Relaxed structures: AgAlO2

Biaxial strain was applied to AgAlO2 in the (0001) plane. Positive strain is tensile. The atoms and the rest of the lattice relaxed, so that the only stress is the imposed one.

AgAlO2 (P63/mmc), +3% biaxial strain in the (0001) plane, relaxed in PBEsol (VASP):
{"group": "P6_3/mmc", "cell": {"a": 2.969, "c": 12.072}, "sites": [["Ag", "2c", "1/3", "2/3", 0.25], ["Al", "2a", 0, 0, 0], ["O", "4f", "1/3", "2/3", 0.0773]]}

AgAlO2 (P63/mmc), +4.5% biaxial strain in the (0001) plane, relaxed in PBEsol (VASP):
{"group": "P6_3/mmc", "cell": {"a": 3.012, "c": 12.016}, "sites": [["Ag", "2c", "1/3", "2/3", 0.25], ["Al", "2a", 0, 0, 0], ["O", "4f", "1/3", "2/3", 0.0767]]}

AgAlO2 (P63/mmc), +4.5% biaxial strain in the (0001) plane, other dimensions held, relaxed in PBEsol (VASP):
{"group": "P6_3/mmc", "cell": {"a": 3.012, "c": 12.18}, "sites": [["Ag", "2c", "1/3", "2/3", 0.25], ["Al", "2a", 0, 0, 0], ["O", "4f", "1/3", "2/3", 0.0768]]}
